Computed properties of BaSrMg5Ag5 (Pmmm)

BaSrMg5Ag5 was derived from Sr2Mg5Ag5 (Pmmm) by replacing 50% of the Sr by Ba in an ordered pattern.

r2SCAN: meta-GGA DFT (VASP), gave the structure
PBEsol: plane-wave DFT (VASP), relaxed for itself
SevenNet-0: machine-learned potential, relaxed for itself
BEEF-vdW: plane-wave DFT (VASP), relaxed for itself

Computing times, on virtual CPUs of a shared Intel Xeon server
Method | k-points | One run
r2SCAN (VASP) | 7×6×3 | 3.1 min on 8 CPUs
PBEsol (VASP) | 7×6×3 | 3.8 min on 2 CPUs
BEEF-vdW (VASP) | 7×6×3 | 3 min on 8 CPUs
LAK (VASP) | 7×6×3 | 13 min on 2 CPUs
SevenNet-0 | n/a | under 1 s on 1 CPU
One run is the wall time to compute the 12-atom cell from scratch, at fixed geometry with those k-points, plus any analysis of its bands, orbitals and charges, which differs between methods.

BEEF-vdW is a GGA with nonlocal correlation for dispersion forces, fitted with surface chemistry in mind. The density of states is a broadened average over interpolated bands, and can be 20% or more from the value at the Fermi level itself. The k-mesh alone can make changes of about 3% in the density of states, so its trend here is hardly resolved.

Property | Method and value
Formation energy (eV/atom) | r2SCAN gives −0.200, PBEsol gives −0.213, SevenNet-0 gives −0.248, BEEF-vdW gives −0.219
Volume per atom (Å³) | r2SCAN gives 24.05, PBEsol gives 23.33, SevenNet-0 gives 24.43, BEEF-vdW gives 25.24
Bulk modulus (GPa) | SevenNet-0 gives 44
Density of states within 0.4 eV of E_F (states/eV per atom) | r2SCAN gives 0.50, PBEsol gives 0.51, BEEF-vdW gives 0.52

It has no band gap in r2SCAN.

At 0 K, SevenNet-0 finds no imaginary vibration in a supercell of 48 atoms.

data_BaSrMg5Ag5
_symmetry_space_group_name_H-M 'Pmmm'
_symmetry_Int_Tables_number 47
_cell_length_a 4.647
_cell_length_b 6.032
_cell_length_c 10.295
_cell_angle_alpha 90
_cell_angle_beta 90
_cell_angle_gamma 90
loop_
_atom_site_label
_atom_site_fract_x
_atom_site_fract_y
_atom_site_fract_z
Mg1 0.5 0 0.5
Mg2 0.5 0.2547 0.2458
Ba1 0 0 0
Sr1 0 0.5 0.5
Ag1 0.5 0.5 0
Ag2 0 0 0.3377
Ag3 0 0.5 0.1709